Relaxed structures: LiZnSeH

In LiZnSeH, every Zn atom was replaced by Mg, Cd or Hg. Each began in the structure of LiZnSeH, and the atoms and the lattice relaxed within its symmetry.

LiZnSeH (R-3m), relaxed in PBEsol (VASP):
{"group": "R-3m", "cell": {"a": 3.852, "c": 29.195}, "sites": [["H", "6c", 0, 0, 0.1859], ["Li", "3a", 0, 0, 0], ["Li", "3b", 0, 0, 0.5], ["Se", "6c", 0, 0, 0.3904], ["Zn", "6c", 0, 0, 0.2407]]}

LiZnSeH (R-3m), relaxed in PBEsol+D3(BJ) (SIESTA) (doubtful: it relaxed to a cell whose proportions differ from the given one's by over 8%):
{"group": "R-3m", "cell": {"a": 3.863, "c": 27.09}, "sites": [["H", "6c", 0, 0, 0.1787], ["Li", "3a", 0, 0, 0], ["Li", "3b", 0, 0, 0.5], ["Se", "6c", 0, 0, 0.3908], ["Zn", "6c", 0, 0, 0.2368]]}

LiMgSeH (R-3m), unstable to distortion according to a learned potential, relaxed in PBEsol (VASP):
{"group": "R-3m", "cell": {"a": 3.944, "c": 31.938}, "sites": [["H", "6c", 0, 0, 0.1903], ["Li", "3a", 0, 0, 0], ["Li", "3b", 0, 0, 0.5], ["Mg", "6c", 0, 0, 0.2475], ["Se", "6c", 0, 0, 0.3839]]}

LiMgSeH (R-3m), unstable to distortion according to a learned potential, relaxed in r2SCAN (VASP):
{"group": "R-3m", "cell": {"a": 3.964, "c": 32.343}, "sites": [["H", "6c", 0, 0, 0.1922], ["Li", "3a", 0, 0, 0], ["Li", "3b", 0, 0, 0.5], ["Mg", "6c", 0, 0, 0.2483], ["Se", "6c", 0, 0, 0.3846]]}

LiMgSeH (R-3m), unstable to distortion according to a learned potential, relaxed in PBEsol+D3(BJ) (SIESTA):
{"group": "R-3m", "cell": {"a": 3.935, "c": 30.556}, "sites": [["H", "6c", 0, 0, 0.1866], ["Li", "3a", 0, 0, 0], ["Li", "3b", 0, 0, 0.5], ["Mg", "6c", 0, 0, 0.2455], ["Se", "6c", 0, 0, 0.3838]]}

LiCdSeH (R-3m), unstable to distortion according to a learned potential, relaxed in PBEsol (VASP):
{"group": "R-3m", "cell": {"a": 4.035, "c": 31.073}, "sites": [["Cd", "6c", 0, 0, 0.2427], ["H", "6c", 0, 0, 0.1854], ["Li", "3a", 0, 0, 0], ["Li", "3b", 0, 0, 0.5], ["Se", "6c", 0, 0, 0.3838]]}

LiCdSeH (R-3m), unstable to distortion according to a learned potential, relaxed in r2SCAN (VASP):
{"group": "R-3m", "cell": {"a": 4.062, "c": 31.91}, "sites": [["Cd", "6c", 0, 0, 0.2438], ["H", "6c", 0, 0, 0.1877], ["Li", "3a", 0, 0, 0], ["Li", "3b", 0, 0, 0.5], ["Se", "6c", 0, 0, 0.3838]]}

LiCdSeH (R-3m), unstable to distortion according to a learned potential, relaxed in PBEsol+D3(BJ) (SIESTA):
{"group": "R-3m", "cell": {"a": 4.009, "c": 29.432}, "sites": [["Cd", "6c", 0, 0, 0.2398], ["H", "6c", 0, 0, 0.1802], ["Li", "3a", 0, 0, 0], ["Li", "3b", 0, 0, 0.5], ["Se", "6c", 0, 0, 0.3839]]}

LiHgSeH (R-3m), unstable to distortion according to a learned potential, relaxed in PBEsol (VASP):
{"group": "R-3m", "cell": {"a": 4.067, "c": 30.04}, "sites": [["H", "6c", 0, 0, 0.1807], ["Hg", "6c", 0, 0, 0.2379], ["Li", "3a", 0, 0, 0], ["Li", "3b", 0, 0, 0.5], ["Se", "6c", 0, 0, 0.3846]]}

LiHgSeH (R-3m), unstable to distortion according to a learned potential, relaxed in r2SCAN (VASP):
{"group": "R-3m", "cell": {"a": 4.08, "c": 30.933}, "sites": [["H", "6c", 0, 0, 0.183], ["Hg", "6c", 0, 0, 0.2386], ["Li", "3a", 0, 0, 0], ["Li", "3b", 0, 0, 0.5], ["Se", "6c", 0, 0, 0.3846]]}

LiHgSeH (R-3m), unstable to distortion according to a learned potential, relaxed in PBEsol+D3(BJ) (SIESTA) (doubtful: it relaxed to a cell whose proportions differ from the given one's by over 8%):
{"group": "R-3m", "cell": {"a": 4.147, "c": 26.43}, "sites": [["H", "6c", 0, 0, 0.1684], ["Hg", "6c", 0, 0, 0.2321], ["Li", "3a", 0, 0, 0], ["Li", "3b", 0, 0, 0.5], ["Se", "6c", 0, 0, 0.3865]]}

LiCdSeH (R-3m), held on the lattice of LiZnSeH, relaxed in HSE06 (VASP):
{"group": "R-3m", "cell": {"a": 3.882, "c": 30.034}, "sites": [["Cd", "6c", 0, 0, 0.2405], ["H", "6c", 0, 0, 0.182], ["Li", "3a", 0, 0, 0], ["Li", "3b", 0, 0, 0.5], ["Se", "6c", 0, 0, 0.3824]]}

LiCdSeH (R-3m), held on the lattice of LiZnSeH, relaxed in PBEsol (VASP):
{"group": "R-3m", "cell": {"a": 3.852, "c": 29.197}, "sites": [["Cd", "6c", 0, 0, 0.2388], ["H", "6c", 0, 0, 0.1792], ["Li", "3a", 0, 0, 0], ["Li", "3b", 0, 0, 0.5], ["Se", "6c", 0, 0, 0.3823]]}

LiCdSeH (R-3m), held on the lattice of LiZnSeH, relaxed in r2SCAN (VASP):
{"group": "R-3m", "cell": {"a": 3.868, "c": 29.734}, "sites": [["Cd", "6c", 0, 0, 0.2394], ["H", "6c", 0, 0, 0.1808], ["Li", "3a", 0, 0, 0], ["Li", "3b", 0, 0, 0.5], ["Se", "6c", 0, 0, 0.3826]]}

LiCdSeH (R-3m), held on the lattice of LiZnSeH, relaxed in PBEsol+D3(BJ) (SIESTA) (doubtful: it relaxed to a cell whose proportions differ from the given one's by over 8%):
{"group": "R-3m", "cell": {"a": 3.863, "c": 27.089}, "sites": [["Cd", "6c", 0, 0, 0.2344], ["H", "6c", 0, 0, 0.1708], ["Li", "3a", 0, 0, 0], ["Li", "3b", 0, 0, 0.5], ["Se", "6c", 0, 0, 0.3838]]}
